Relaxed structures: Ba2ZrTiO6

Shear strain was applied to Ba2ZrTiO6 between [001] and [100]. The strain is the decrease of the right angle between them, in hundredths of a radian. Only the atoms relaxed in the strained cells.

Ba2ZrTiO6 (Pmm2), unstable to distortion according to a learned potential, relaxed in PBE (VASP):
{"group": "Pmm2", "cell": {"a": 4.148, "b": 8.197, "c": 4.229}, "sites": [["Ba", "2h", 0.5, 0.2414, 0.4152], ["O", "1a", 0, 0, 0.4602], ["O", "1b", 0, 0.5, 0.4307], ["O", "1c", 0.5, 0, 0.932], ["O", "1d", 0.5, 0.5, 0.9314], ["O", "2g", 0, 0.2389, 0.9406], ["Ti", "1a", 0, 0, 0.8895], ["Zr", "1b", 0, 0.5, 0.9247]]}

Ba2ZrTiO6 (Pmm2), +0.75% shear strain between [001] and [100], relaxed in PBE (VASP) (doubtful: the cells may differ in a second way, such as a distortion that only some of them made, so their differences needn't come from the stated change):
{"group": "Pm", "cell": {"a": 4.148, "b": 8.197, "c": 4.229, "beta": 90.43}, "sites": [["Ba", "2c", 0.4915, 0.2423, 0.5838], ["O", "1a", 0.0023, 0, 0.5422], ["O", "1a", 0.5222, 0, 0.0671], ["O", "1b", 0.0013, 0.5, 0.5695], ["O", "1b", 0.5021, 0.5, 0.0689], ["O", "2c", 0.0104, 0.2392, 0.0604], ["Ti", "1a", 0.9685, 0, 0.1089], ["Zr", "1b", 0.9997, 0.5, 0.0748]]}

Ba2ZrTiO6 (Pmm2), +1.5% shear strain between [001] and [100], relaxed in PBE (VASP) (doubtful: the cells may differ in a second way, such as a distortion that only some of them made, so their differences needn't come from the stated change):
{"group": "Pm", "cell": {"a": 4.148, "b": 8.197, "c": 4.229, "beta": 90.86}, "sites": [["Ba", "2c", 0.4912, 0.2424, 0.5841], ["O", "1a", 0.0025, 0, 0.5425], ["O", "1a", 0.5225, 0, 0.0664], ["O", "1b", 0.0014, 0.5, 0.5695], ["O", "1b", 0.5022, 0.5, 0.0686], ["O", "2c", 0.0108, 0.2392, 0.0604], ["Ti", "1a", 0.9679, 0, 0.1092], ["Zr", "1b", 0.9997, 0.5, 0.0749]]}

Ba2ZrTiO6 (Pmm2), +2.25% shear strain between [001] and [100], relaxed in PBE (VASP) (doubtful: the cells may differ in a second way, such as a distortion that only some of them made, so their differences needn't come from the stated change):
{"group": "Pm", "cell": {"a": 4.148, "b": 8.197, "c": 4.229, "beta": 91.29}, "sites": [["Ba", "2c", 0.4908, 0.2424, 0.5844], ["O", "1a", 0.0033, 0, 0.5426], ["O", "1a", 0.5224, 0, 0.0658], ["O", "1b", 0.0015, 0.5, 0.5694], ["O", "1b", 0.5022, 0.5, 0.0683], ["O", "2c", 0.0109, 0.2391, 0.0604], ["Ti", "1a", 0.9675, 0, 0.1094], ["Zr", "1b", 0.9998, 0.5, 0.0748]]}
